Relaxed structures from a DFT study of Se on N's site in Si3N4 (P63/m)

They can include metastable forms and reference structures, such as a clean host or a free molecule. Learned potentials proposed many of the starting structures, and made any amorphous part.

A periodic cell (N95SeSi72, charge +3), relaxed in r2SCAN:
168
Lattice="0 13.1731 0 11.4083 6.5866 0 -3.8028 6.5866 -11.6244" pbc="T T T"
Se 7.605 17.568 -11.339
N -2.373 8.413 -10.888
N 1.068 10.972 -10.888
N 3.804 10.981 -10.9
Si 5.392 11.634 -10.892
Si -1.723 11.931 -10.905
Si 2.444 12.03 -10.892
N 5.164 13.355 -10.888
N -2.292 13.503 -10.888
N 1.349 15.124 -10.893
Si 7.39 15.292 -10.904
Si -0.211 15.866 -10.885
N -2.79 17.622 -10.893
N 0.001 17.568 -10.88
N 4.669 17.614 -10.888
Si 1.581 18.235 -10.885
Si -1.367 18.603 -10.885
Si 5.745 18.893 -10.904
N 1.444 19.958 -10.892
N 5.18 21.79 -10.888
Si 3.576 22.453 -10.892
N -1.372 6.354 -9.413
Si -1.53 8.059 -9.404
N 0.027 8.767 -9.445
N 2.794 8.762 -9.438
Si 0.297 10.459 -9.423
N 6.231 11.216 -9.438
N -1.266 11.263 -9.438
N 2.386 12.966 -9.438
Si 5.105 14.28 -9.423
Si -2.406 14.409 -9.404
Si 2.177 14.681 -9.435
N 6.583 15.231 -9.438
N -1.009 15.4 -9.413
N 3.774 15.359 -9.445
Si 3.94 17.062 -9.404
N 2.384 17.777 -9.413
N 6.094 19.624 -9.438
Si 1.414 20.896 -9.435
Si 6.01 21.379 -9.423
N 7.61 21.991 -9.445
Si 7.821 23.714 -9.435
N 7.607 17.568 -8.215
Si -1.377 5.42 -7.956
N -2.406 8.56 -7.998
Si 3.585 9.274 -7.977
N 1.052 10.979 -7.973
N 3.804 10.982 -7.992
N 8.622 11.01 -7.978
Si 5.392 11.645 -7.977
Si -2.196 11.685 -8.015
Si 2.434 12.025 -7.977
N -2.402 13.401 -7.998
N 5.178 13.365 -7.973
N 1.37 15.14 -7.977
Si 7.413 15.826 -8.015
Si -0.198 15.862 -7.956
N 4.812 17.57 -7.998
Si 1.578 18.248 -7.956
Si 6.195 18.606 -8.015
N 1.419 19.967 -7.977
N 5.181 21.773 -7.973
N 0.001 17.568 -7.915
N -1.387 11.205 -6.567
N 6.593 15.365 -6.567
N 6.205 19.547 -6.567
N -1.401 6.378 -6.509
Si 1.385 7.749 -6.53
Si -1.583 8.103 -6.526
N 0 8.784 -6.535
N 2.784 8.762 -6.531
Si 0.211 10.5 -6.536
Si 7.813 10.503 -6.531
N 6.235 11.208 -6.531
N 2.392 12.974 -6.531
Si 5.183 14.333 -6.536
Si 2.213 14.692 -6.53
N -1.015 15.361 -6.508
N 3.803 15.374 -6.535
Si 4.005 17.086 -6.526
N 2.42 17.79 -6.509
Si 8.991 20.928 -6.526
Si 6.017 21.284 -6.536
N 7.609 21.958 -6.535
Si 1.594 5.081 -5.06
Si -1.389 5.431 -5.06
N 1.403 6.797 -5.072
N 5.178 8.551 -5.088
Si 3.597 9.266 -5.086
N 1.012 11.007 -5.088
N 3.804 10.981 -5.086
N 8.628 10.995 -5.073
Si 5.393 11.66 -5.087
Si 2.421 12.018 -5.086
N 5.222 13.386 -5.088
N 8.978 15.138 -5.087
N 1.38 15.153 -5.072
Si -0.2 15.846 -5.059
Si 7.397 15.85 -5.102
N 4.816 17.596 -5.087
N 7.607 17.568 -5.143
Si 9.2 18.245 -5.102
Si 6.223 18.609 -5.102
N 9.026 19.971 -5.087
N 0.001 4.395 -4.941
N 6.201 6.383 -3.651
N 6.587 15.357 -3.651
N 10.032 17.79 -3.651
N -1.015 2.18 -3.595
N 2.427 4.621 -3.596
Si 1.381 7.767 -3.642
Si 6.007 8.103 -3.638
N 0 8.792 -3.628
N 2.785 8.766 -3.632
N 7.602 8.782 -3.628
Si 0.21 10.513 -3.639
Si 7.799 10.49 -3.642
N 6.232 11.207 -3.632
N 2.394 12.971 -3.632
N 10 12.969 -3.595
Si 5.195 14.328 -3.638
Si 2.232 14.687 -3.642
Si 9.818 14.724 -3.634
N 3.81 15.369 -3.628
Si 4.038 17.074 -3.634
Si 8.964 20.905 -3.634
Si 6.25 5.444 -2.2
N 1.383 6.825 -2.159
N 5.169 8.546 -2.184
Si 3.602 9.276 -2.193
N 1.012 11.017 -2.185
N 3.804 10.981 -2.2
N 8.614 10.963 -2.159
Si 5.382 11.659 -2.193
Si 2.429 12.009 -2.193
N 5.231 13.381 -2.184
N 1.416 15.157 -2.158
N 8.981 15.224 -2.208
Si 7.376 15.868 -2.2
N 4.889 17.549 -2.208
N 7.606 17.568 -2.191
Si 9.194 18.218 -2.2
N 8.95 19.931 -2.208
Si -0.199 2.529 -2.144
Si 1.717 5.154 -2.145
Si 9.894 12.088 -2.144
N 0.001 4.395 -1.727
N 2.636 4.739 -0.753
N 10.391 8.525 -0.752
N 9.793 13.091 -0.753
Si 4.148 3.869 -0.747
N 6.191 6.375 -0.731
Si 8.881 7.653 -0.746
Si 1.39 7.837 -0.739
Si 5.972 8.09 -0.726
N -0.004 8.825 -0.72
N 2.791 8.812 -0.734
N 7.575 8.762 -0.72
Si 0.216 10.549 -0.726
Si 7.734 10.463 -0.739
N 6.189 11.189 -0.734
N 2.431 12.943 -0.734
Si 5.224 14.305 -0.726
Si 2.288 14.644 -0.739
Si 9.791 14.835 -0.746
N 3.84 15.357 -0.72
N 6.6 15.352 -0.73
N 10.029 17.804 -0.731

A periodic cell (N95SeSi72, charge +2, atomic moments summing to 0.7 μB), relaxed in r2SCAN:
168
Lattice="0 13.1731 0 11.4083 6.5866 0 -3.8028 6.5866 -11.6244" pbc="T T T"
N -2.379 8.407 -10.893
N 1.06 10.972 -10.895
N 3.803 10.981 -10.9
Si 5.392 11.642 -10.898
Si -1.761 11.902 -10.893
Si 2.437 12.027 -10.898
N 5.168 13.362 -10.895
N -2.283 13.499 -10.893
N 1.351 15.127 -10.894
Si 7.385 15.341 -10.893
Si -0.213 15.863 -10.889
N -2.789 17.618 -10.894
N 0 17.567 -10.886
N 4.665 17.624 -10.894
Se 7.599 17.575 -10.898
Si 1.583 18.235 -10.889
Si -1.369 18.605 -10.889
Si 5.787 18.874 -10.893
N 1.439 19.958 -10.894
N 5.183 21.783 -10.895
Si 3.581 22.448 -10.898
N -1.372 6.357 -9.417
Si -1.535 8.064 -9.413
N 0.029 8.768 -9.443
N 2.796 8.761 -9.441
Si 0.305 10.463 -9.419
N 6.23 11.219 -9.441
N -1.226 11.29 -9.411
N 2.384 12.964 -9.441
Si 5.104 14.271 -9.419
Si -2.409 14.402 -9.414
Si 2.177 14.681 -9.437
N 6.586 15.183 -9.411
N -1.013 15.398 -9.417
N 3.774 15.357 -9.443
Si 3.946 17.063 -9.414
N 2.386 17.775 -9.418
N 6.05 19.644 -9.411
Si 1.413 20.896 -9.437
Si 6.002 21.383 -9.419
N 7.608 21.991 -9.443
Si 7.821 23.713 -9.437
N 7.606 17.568 -8.126
Si -1.377 5.423 -7.961
N -2.402 8.569 -7.999
Si 3.582 9.276 -7.978
N 1.07 10.965 -7.964
N 3.803 10.981 -7.993
N 8.621 11.011 -7.979
Si 5.391 11.642 -7.978
Si -2.177 11.688 -8.002
Si 2.437 12.026 -7.978
N -2.413 13.399 -7.999
N 5.157 13.356 -7.965
N 1.368 15.139 -7.978
Si 7.406 15.807 -8.002
Si -0.202 15.861 -7.961
N 4.817 17.561 -7.999
Si 1.58 18.245 -7.962
Si 6.18 18.622 -8.001
N 1.42 19.967 -7.978
N 5.184 21.796 -7.965
N 0.001 17.567 -7.933
N -1.372 11.211 -6.555
N 6.59 15.348 -6.555
N 6.192 19.558 -6.554
N -1.407 6.383 -6.518
Si 1.386 7.744 -6.527
Si -1.582 8.105 -6.529
N 0.003 8.783 -6.534
N 2.786 8.76 -6.531
Si 0.221 10.496 -6.53
Si 7.816 10.506 -6.528
N 6.236 11.21 -6.532
N 2.388 12.973 -6.531
Si 5.174 14.326 -6.53
Si 2.208 14.693 -6.527
N -1.018 15.355 -6.517
N 3.8 15.371 -6.534
Si 4.005 17.083 -6.529
N 2.426 17.791 -6.518
Si 8.987 20.928 -6.529
Si 6.014 21.295 -6.53
N 7.607 21.962 -6.534
Si 1.595 5.073 -5.065
Si -1.384 5.436 -5.065
N 1.406 6.793 -5.074
N 5.176 8.558 -5.081
Si 3.593 9.264 -5.084
N 1.018 11.004 -5.082
N 3.803 10.981 -5.089
N 8.629 10.999 -5.075
Si 5.395 11.657 -5.084
Si 2.422 12.022 -5.084
N 5.216 13.382 -5.082
N 8.981 15.147 -5.09
N 1.376 15.151 -5.074
Si -0.209 15.848 -5.064
Si 7.397 15.847 -5.096
N 4.822 17.588 -5.09
N 7.606 17.568 -5.138
Si 9.201 18.247 -5.096
Si 6.221 18.609 -5.096
N 9.016 19.969 -5.09
N 0.001 4.394 -5.014
N -1.012 2.171 -3.606
N 2.433 4.629 -3.606
N 6.197 6.382 -3.645
Si 1.378 7.755 -3.635
Si 6.012 8.106 -3.635
N -0.002 8.789 -3.631
N 2.782 8.765 -3.633
N 7.605 8.781 -3.631
Si 0.209 10.506 -3.635
Si 7.81 10.494 -3.635
N 6.233 11.205 -3.633
N 2.394 12.974 -3.633
N 9.99 12.97 -3.607
Si 5.19 14.331 -3.635
Si 2.222 14.694 -3.634
Si 9.816 14.707 -3.637
N 3.808 15.372 -3.631
N 6.589 15.354 -3.645
Si 4.024 17.084 -3.637
N 10.032 17.794 -3.645
Si 8.979 20.912 -3.636
Si -0.197 2.634 -2.159
Si 1.625 5.103 -2.16
Si 6.24 5.438 -2.195
N 1.39 6.813 -2.163
N 5.169 8.548 -2.184
Si 3.599 9.274 -2.193
N 1.013 11.015 -2.184
N 3.803 10.981 -2.205
N 8.619 10.975 -2.163
Si 5.384 11.658 -2.193
Si 2.427 12.012 -2.193
Si 9.983 12.033 -2.16
N 5.228 13.381 -2.184
N 1.402 15.156 -2.163
N 8.985 15.207 -2.203
Si 7.385 15.863 -2.195
N 4.872 17.554 -2.203
N 7.606 17.568 -2.192
Si 9.193 18.229 -2.195
N 8.961 19.943 -2.203
N 0 4.395 -2.034
N 2.578 4.705 -0.752
N 10.391 8.594 -0.751
N 9.85 13.057 -0.752
Si 4.107 3.877 -0.747
N 6.188 6.377 -0.732
Si 8.908 7.684 -0.747
Si 1.393 7.817 -0.748
Si 5.98 8.095 -0.727
N 0.001 8.818 -0.723
N 2.79 8.811 -0.736
N 7.578 8.769 -0.722
Si 0.215 10.539 -0.727
Si 7.748 10.476 -0.748
N 6.189 11.188 -0.736
N 2.43 12.943 -0.736
Si 5.215 14.309 -0.727
Si 2.269 14.65 -0.748
Si 9.804 14.796 -0.747
N 6.599 15.348 -0.731
N 3.832 15.356 -0.722
N 10.032 17.805 -0.732

A periodic cell (N47SeSi36, charge +3), relaxed in HSE06:
84
Lattice="3.8028 -6.5866 5.8122 -7.6055 0 5.8122 -3.8028 -6.5866 -5.8122" pbc="T T T"
N -2.805 -8.787 -2.161
N -6.22 -6.407 -2.177
N -2.402 -4.53 -2.23
Si -1.501 -7.694 -2.129
N -1.023 -11.236 -0.76
N -1.613 -6.669 -0.759
N -4.805 -4.403 -0.769
N -1.389 -1.962 -0.768
Si -3.682 -9.299 -0.746
N -5.234 -8.585 -0.734
N -8.962 -6.829 -0.734
Si -6.186 -5.46 -0.738
Si -1.611 -4.928 -0.749
Se -0.003 -8.78 0.265
Si -0.217 -11.07 0.709
N -2.96 -8.719 0.728
Si -6.024 -8.109 0.733
Si -8.979 -7.751 0.734
Si -1.873 -7.45 0.71
N -6.154 -6.391 0.725
N -2.43 -4.555 0.721
Si -4.032 -3.895 0.704
N -3.802 -2.196 0.653
Si -2.215 -1.545 0.704
N -7.605 -8.782 0.825
Si -2.496 -12.078 2.185
Si -5.412 -11.678 2.163
N -1.026 -11.13 2.17
N -3.83 -10.996 2.171
Si -3.649 -9.3 2.208
N -5.239 -8.586 2.226
N -8.959 -6.833 2.226
N -1.52 -6.719 2.171
Si -6.192 -5.436 2.163
Si 1.378 -5.363 2.207
Si -9.134 -5.098 2.207
Si -1.604 -4.972 2.185
N -7.575 -4.407 2.171
N -4.815 -4.405 2.164
N 0 -4.359 2.171
Si -7.305 -2.712 2.185
Si 0.199 -2.647 2.163
N -1.382 -1.969 2.165
N 0 -8.783 3.383
Si -0.214 -10.504 3.578
N -2.721 -8.827 3.582
Si 1.599 -8.109 3.579
Si -1.383 -7.736 3.579
N 1.323 -6.404 3.581
N -2.436 -4.582 3.635
Si -4.016 -3.889 3.616
N -6.552 -2.186 3.636
N -3.802 -2.196 3.591
Si -2.229 -1.534 3.616
Si -5.162 -1.164 3.616
N -6.199 -11.21 3.651
Si -7.797 -10.628 3.682
Si -5.911 -8.027 3.682
N -6.204 -6.351 3.651
N -7.604 -8.782 4.13
N -1.409 -6.81 5.044
Si -5.316 -11.714 5.066
N -3.764 -10.998 5.084
Si -3.461 -9.314 5.063
N -4.969 -8.444 5.053
Si 1.272 -5.519 5.062
Si -6.21 -5.335 5.066
Si -1.633 -5.085 5.074
N -0.035 -4.415 5.085
N -7.606 -4.349 5.084
N -4.816 -4.348 5.078
Si -7.388 -2.629 5.074
N -6.179 -11.377 6.54
N -2.729 -8.79 6.534
Si -5.515 -7.828 6.522
Si -1.356 -7.734 6.516
N 1.36 -6.415 6.533
N -6.069 -6.251 6.539
N -2.455 -4.647 6.537
Si -4.008 -3.901 6.545
N -6.599 -2.137 6.538
N -5.059 -8.499 7.982
N -1.407 -6.8 7.977
N -4.813 -4.343 8.037

A periodic cell (N47SeSi36, charge +2, net moment 1 μB), relaxed in HSE06:
84
Lattice="3.8028 -6.5866 5.8122 -7.6055 0 5.8122 -3.8028 -6.5866 -5.8122" pbc="T T T"
N -2.794 -8.778 -2.168
Si -1.417 -7.74 -2.152
N -6.242 -6.414 -2.171
N -2.398 -4.539 -2.227
N -1.022 -11.176 -0.762
Si -3.663 -9.285 -0.756
N -1.561 -6.7 -0.762
Si -1.6 -4.963 -0.753
N -4.808 -4.42 -0.76
N -1.372 -1.956 -0.76
N -5.223 -8.578 -0.741
N -8.974 -6.822 -0.741
Si -6.204 -5.462 -0.735
Si -0.223 -11.024 0.717
Se 0.004 -8.785 0.71
N -2.946 -8.72 0.718
Si -6.02 -8.116 0.728
Si -8.975 -7.744 0.728
Si -1.828 -7.469 0.717
N -6.165 -6.394 0.723
N -2.425 -4.56 0.713
Si -4.028 -3.901 0.703
N -3.802 -2.196 0.653
Si -2.212 -1.54 0.703
N -7.605 -8.782 0.767
Si -2.501 -12.085 2.189
Si -5.419 -11.669 2.167
N -1.021 -11.175 2.194
N -3.828 -10.995 2.169
Si -3.651 -9.292 2.194
N -5.221 -8.574 2.209
N -8.978 -6.823 2.208
N -1.561 -6.702 2.194
Si -6.197 -5.447 2.167
Si 1.386 -5.366 2.194
Si -9.141 -5.103 2.194
Si -1.608 -4.965 2.189
N -7.577 -4.406 2.168
N -4.814 -4.411 2.161
N -0.001 -4.36 2.168
Si -7.297 -2.712 2.189
Si 0.211 -2.646 2.167
N -1.377 -1.965 2.161
N 0 -8.783 3.46
N -6.212 -11.205 3.643
Si -0.214 -10.527 3.593
N -2.731 -8.826 3.585
Si 1.619 -8.097 3.593
Si -1.403 -7.724 3.593
N -6.202 -6.365 3.643
N 1.33 -6.396 3.585
N -2.432 -4.559 3.641
Si -4.02 -3.889 3.615
N -6.534 -2.201 3.641
N -3.802 -2.196 3.579
Si -2.226 -1.539 3.615
Si -5.16 -1.16 3.615
Si -7.799 -10.531 3.659
Si -5.993 -8.076 3.66
N -7.605 -8.782 3.824
Si -5.338 -11.704 5.056
N -3.775 -10.997 5.081
Si -3.497 -9.307 5.059
N -5.021 -8.473 5.051
N -1.423 -6.799 5.052
Si 1.296 -5.492 5.059
Si -6.208 -5.358 5.055
Si -1.627 -5.069 5.078
N -7.602 -4.359 5.08
N -4.816 -4.361 5.07
N -0.028 -4.406 5.081
Si -7.378 -2.644 5.078
N -6.186 -11.365 6.53
N -2.736 -8.792 6.525
Si -5.552 -7.856 6.53
Si -1.364 -7.734 6.515
N 1.361 -6.408 6.525
N -6.076 -6.261 6.529
N -2.453 -4.636 6.536
Si -4.016 -3.901 6.54
N -6.591 -2.144 6.536
N -5.022 -8.472 8.006
N -1.413 -6.798 7.973
N -4.813 -4.364 8.02

A periodic cell (N47SeSi36, charge +1), relaxed in HSE06:
84
Lattice="3.8028 -6.5866 5.8122 -7.6055 0 5.8122 -3.8028 -6.5866 -5.8122" pbc="T T T"
N -2.785 -8.777 -2.163
N -6.249 -6.413 -2.16
N -2.401 -4.532 -2.217
N -1.019 -11.169 -0.762
N -1.558 -6.703 -0.761
Si -3.648 -9.279 -0.747
N -5.212 -8.571 -0.735
N -8.984 -6.813 -0.735
Si -6.21 -5.46 -0.721
Si -1.603 -4.973 -0.747
N -4.809 -4.434 -0.737
N -1.359 -1.948 -0.737
Si -0.227 -10.951 0.725
N -7.605 -8.781 0.735
Se 0 -8.78 0.743
N -2.93 -8.721 0.723
Si -6.018 -8.118 0.733
Si -8.973 -7.739 0.733
Si -1.766 -7.499 0.726
N -6.178 -6.395 0.735
N -2.423 -4.559 0.723
Si -4.028 -3.901 0.719
N -3.802 -2.195 0.712
Si -2.211 -1.537 0.719
Si -2.489 -12.077 2.199
Si -5.416 -11.659 2.18
N -1.016 -11.173 2.212
N -3.823 -10.991 2.178
Si -3.636 -9.284 2.197
N -5.203 -8.566 2.204
N -8.993 -6.809 2.205
N -1.563 -6.705 2.213
Si -6.206 -5.447 2.179
Si 1.384 -5.381 2.197
Si -9.154 -5.092 2.197
Si -1.609 -4.976 2.199
N -7.581 -4.401 2.178
N -4.814 -4.42 2.175
N -0.001 -4.365 2.178
Si -7.308 -2.703 2.199
Si 0.217 -2.651 2.18
N -1.369 -1.96 2.175
N -6.215 -11.195 3.649
Si -0.218 -10.504 3.619
N -2.725 -8.825 3.596
N 0.001 -8.781 3.637
Si 1.602 -8.11 3.619
Si -1.382 -7.73 3.62
N -6.208 -6.37 3.649
N 1.325 -6.399 3.595
Si -4.021 -3.89 3.626
N -3.802 -2.194 3.595
Si -2.224 -1.537 3.626
Si -5.161 -1.157 3.627
Si -7.805 -10.507 3.652
N -7.605 -8.781 3.668
Si -6.01 -8.092 3.652
Si -8.999 -7.745 3.652
N -2.429 -4.552 3.653
N -6.53 -2.205 3.653
Si -5.349 -11.692 5.065
N -3.779 -10.992 5.089
Si -3.506 -9.296 5.065
N -5.027 -8.471 5.05
N -1.435 -6.789 5.076
Si 1.308 -5.487 5.065
Si -6.211 -5.372 5.065
Si -1.623 -5.062 5.091
N -7.603 -4.363 5.089
N -4.816 -4.372 5.077
N -0.023 -4.402 5.089
Si -7.376 -2.648 5.091
N -6.191 -11.348 6.535
N -2.736 -8.793 6.536
Si -5.611 -7.894 6.537
Si -1.364 -7.732 6.532
N 1.359 -6.405 6.535
N -6.087 -6.274 6.534
N -2.448 -4.622 6.547
Si -4.021 -3.9 6.545
N -6.582 -2.153 6.547
N -5.026 -8.467 8.025
N -1.42 -6.792 7.988
N -4.816 -4.383 8.016

A periodic cell (N47SeSi36, net moment 1 μB), relaxed in HSE06:
84
Lattice="3.8028 -6.5866 5.8122 -7.6055 0 5.8122 -3.8028 -6.5866 -5.8122" pbc="T T T"
N -2.777 -8.801 -2.154
N -6.214 -6.42 -2.163
N -2.376 -4.483 -2.229
Si -1.403 -7.74 -2.116
N -0.992 -11.152 -0.752
N -1.644 -6.677 -0.765
Si -1.575 -4.961 -0.769
Si -3.634 -9.323 -0.736
N -5.195 -8.585 -0.735
N -8.982 -6.817 -0.73
Si -6.192 -5.466 -0.722
N -4.785 -4.446 -0.736
N -1.346 -1.965 -0.74
Si -0.19 -10.778 0.725
N -7.59 -8.782 0.731
N -2.914 -8.795 0.726
Se -0.177 -8.623 0.739
Si -5.996 -8.125 0.736
Si -8.96 -7.738 0.747
Si -2.485 -7.106 0.725
N -6.183 -6.402 0.736
N -2.376 -4.528 0.725
Si -4.006 -3.913 0.719
N -3.79 -2.204 0.716
Si -2.195 -1.551 0.718
Si -2.442 -12.082 2.191
Si -5.404 -11.677 2.182
N -0.988 -11.158 2.203
N -3.806 -11.029 2.183
Si -3.627 -9.325 2.191
N -5.194 -8.586 2.21
N -9.002 -6.811 2.221
N -1.649 -6.683 2.218
Si -6.19 -5.455 2.183
Si 1.42 -5.408 2.187
Si -9.151 -5.087 2.188
Si -1.577 -4.969 2.22
N -7.564 -4.411 2.18
N -4.789 -4.431 2.178
N 0.033 -4.383 2.181
Si -7.315 -2.707 2.193
Si 0.239 -2.667 2.185
N -1.351 -1.976 2.175
N -6.204 -11.201 3.645
Si -0.208 -10.493 3.612
N -7.605 -8.777 3.649
N -2.73 -8.848 3.594
Si 1.605 -8.129 3.611
Si -1.402 -7.734 3.575
N 1.366 -6.41 3.598
Si -4.001 -3.886 3.629
N -6.527 -2.208 3.647
N -3.792 -2.188 3.594
Si -2.205 -1.546 3.627
Si -5.158 -1.16 3.627
Si -7.796 -10.5 3.655
N -0.004 -8.773 3.653
Si -6.007 -8.11 3.658
N -6.182 -6.382 3.65
N -2.397 -4.51 3.669
Si -5.345 -11.689 5.073
N -3.765 -11.005 5.086
Si -3.515 -9.303 5.065
N -5.046 -8.511 5.058
N -1.448 -6.808 5.061
Si 1.357 -5.495 5.068
Si -6.179 -5.396 5.077
Si -1.607 -5.083 5.093
N -7.57 -4.377 5.085
N -4.794 -4.374 5.076
N -0.004 -4.441 5.088
Si -7.36 -2.659 5.09
N -6.178 -11.319 6.532
N -2.728 -8.811 6.532
Si -5.737 -7.984 6.537
Si -1.361 -7.748 6.518
N 1.386 -6.421 6.535
N -6.034 -6.294 6.534
N -2.429 -4.629 6.549
Si -4.001 -3.903 6.547
N -6.566 -2.163 6.549
N -5.041 -8.502 8.015
N -1.422 -6.809 7.981
N -4.795 -4.386 8.015

A periodic cell (N47SeSi36, charge -1), relaxed in HSE06:
84
Lattice="3.8028 -6.5866 5.8122 -7.6055 0 5.8122 -3.8028 -6.5866 -5.8122" pbc="T T T"
N -6.203 -6.422 -2.159
N -2.367 -4.471 -2.223
N -2.772 -8.816 -2.149
Si -1.416 -7.723 -2.079
Si -1.569 -4.984 -0.757
N -0.982 -11.151 -0.749
Si -3.614 -9.335 -0.717
N -5.19 -8.603 -0.734
N -8.987 -6.82 -0.729
N -1.673 -6.679 -0.745
Si -6.188 -5.465 -0.718
N -4.788 -4.434 -0.736
N -1.335 -1.957 -0.742
Si -0.184 -10.742 0.728
N -7.575 -8.779 0.73
N -2.882 -8.831 0.727
Se -0.21 -8.595 0.737
Si -5.973 -8.114 0.737
Si -2.833 -6.997 0.728
N -6.241 -6.4 0.736
N -2.325 -4.439 0.725
Si -3.984 -3.93 0.719
N -3.791 -2.206 0.717
Si -2.191 -1.566 0.719
Si -8.95 -7.739 0.756
Si -2.428 -12.087 2.192
Si -5.398 -11.682 2.181
N -0.976 -11.157 2.205
N -3.8 -11.045 2.191
Si -3.61 -9.336 2.173
N -5.194 -8.609 2.211
N -9.012 -6.813 2.229
N -1.673 -6.687 2.198
Si -6.184 -5.455 2.18
Si 1.429 -5.412 2.183
Si -9.152 -5.088 2.196
Si -1.569 -4.995 2.206
N -7.562 -4.412 2.185
N -4.792 -4.417 2.178
N 0.044 -4.391 2.182
Si -7.316 -2.709 2.191
Si 0.247 -2.675 2.192
N -1.337 -1.965 2.18
Si -1.413 -7.72 3.538
N -6.204 -11.205 3.645
Si -0.201 -10.485 3.617
N -2.73 -8.854 3.59
N -7.607 -8.771 3.648
Si 1.606 -8.133 3.61
N -6.164 -6.385 3.646
N 1.388 -6.412 3.597
Si -3.989 -3.885 3.625
N -6.525 -2.208 3.646
N -3.785 -2.185 3.595
Si -2.192 -1.55 3.633
Si -5.156 -1.163 3.627
Si -7.795 -10.492 3.655
N -0.005 -8.765 3.653
Si -6.005 -8.117 3.653
N -2.386 -4.503 3.663
Si -5.344 -11.69 5.076
N -3.764 -11.006 5.083
Si -3.514 -9.302 5.058
N -5.051 -8.52 5.057
N -1.454 -6.814 5.053
Si 1.37 -5.5 5.071
Si -6.169 -5.401 5.075
Si -1.601 -5.09 5.083
N 0.003 -4.457 5.082
N -7.559 -4.384 5.08
N -4.785 -4.373 5.074
Si -7.356 -2.667 5.092
N -6.175 -11.312 6.535
N -2.733 -8.81 6.53
Si -5.761 -8.002 6.535
Si -1.362 -7.753 6.509
N 1.396 -6.43 6.536
N -6.012 -6.3 6.531
N -2.422 -4.636 6.546
Si -3.989 -3.9 6.545
N -6.556 -2.17 6.55
N -5.043 -8.509 8.011
N -1.424 -6.815 7.978
N -4.786 -4.386 8.012

A periodic cell (N47SeSi36, charge +3), relaxed in DD-RSH-CAM:
84
Lattice="3.8028 -6.5866 5.8122 -7.6055 0 5.8122 -3.8028 -6.5866 -5.8122" pbc="T T T"
N -2.814 -8.785 -2.16
N -6.219 -6.401 -2.179
N -2.397 -4.536 -2.229
Si -1.512 -7.694 -2.129
N -1.016 -11.237 -0.758
N -1.617 -6.675 -0.757
N -4.8 -4.402 -0.768
N -1.392 -1.958 -0.768
Si -3.69 -9.298 -0.744
N -5.238 -8.58 -0.734
N -8.965 -6.835 -0.734
Si -6.184 -5.455 -0.739
Si -1.607 -4.936 -0.749
Se -0.004 -8.778 0.242
Si -0.209 -11.067 0.709
N -2.969 -8.717 0.728
Si -6.028 -8.102 0.733
Si -8.982 -7.758 0.734
Si -1.874 -7.458 0.71
N -6.155 -6.385 0.725
N -2.426 -4.561 0.721
Si -4.025 -3.895 0.704
N -3.802 -2.196 0.658
Si -2.219 -1.539 0.704
N -7.605 -8.783 0.823
Si -2.49 -12.071 2.184
N -1.017 -11.128 2.168
N -3.829 -10.996 2.172
Si -3.655 -9.3 2.207
N -5.241 -8.579 2.225
N -8.964 -6.839 2.226
N -1.523 -6.728 2.169
Si -6.189 -5.429 2.162
Si 1.381 -5.359 2.207
Si -9.132 -5.104 2.207
Si -1.601 -4.981 2.185
N -7.575 -4.407 2.172
N -4.81 -4.403 2.164
N -0.001 -4.359 2.172
Si -7.314 -2.709 2.184
Si 0.192 -2.647 2.163
N -1.386 -1.966 2.165
N 0 -8.783 3.402
Si -0.206 -10.504 3.579
N -2.728 -8.828 3.583
Si 1.595 -8.101 3.58
Si -1.387 -7.742 3.58
N 1.326 -6.397 3.583
N -2.432 -4.585 3.634
Si -4.008 -3.889 3.616
N -6.558 -2.188 3.634
N -3.802 -2.196 3.593
Si -2.233 -1.528 3.616
Si -5.165 -1.171 3.616
N -6.195 -11.22 3.652
Si -7.79 -10.638 3.682
Si -5.905 -8.016 3.681
N -6.198 -6.343 3.651
N -7.604 -8.783 4.128
N -1.411 -6.815 5.045
Si -5.313 -11.722 5.068
N -3.764 -10.999 5.083
Si -3.47 -9.314 5.063
N -4.971 -8.437 5.055
Si 1.276 -5.512 5.062
Si -6.205 -5.329 5.068
Si -1.631 -5.09 5.073
N -0.036 -4.414 5.084
N -7.606 -4.349 5.083
N -4.809 -4.347 5.078
Si -7.394 -2.629 5.074
N -6.176 -11.386 6.54
N -2.736 -8.791 6.533
Si -5.521 -7.823 6.521
Si -1.36 -7.74 6.516
N 1.362 -6.408 6.533
N -6.063 -6.245 6.539
N -2.449 -4.649 6.537
Si -4.001 -3.902 6.545
N -6.603 -2.141 6.538
N -5.065 -8.493 7.981
N -1.407 -6.806 7.976
Si -1.605 -5.098 7.974
N -4.807 -4.345 8.038
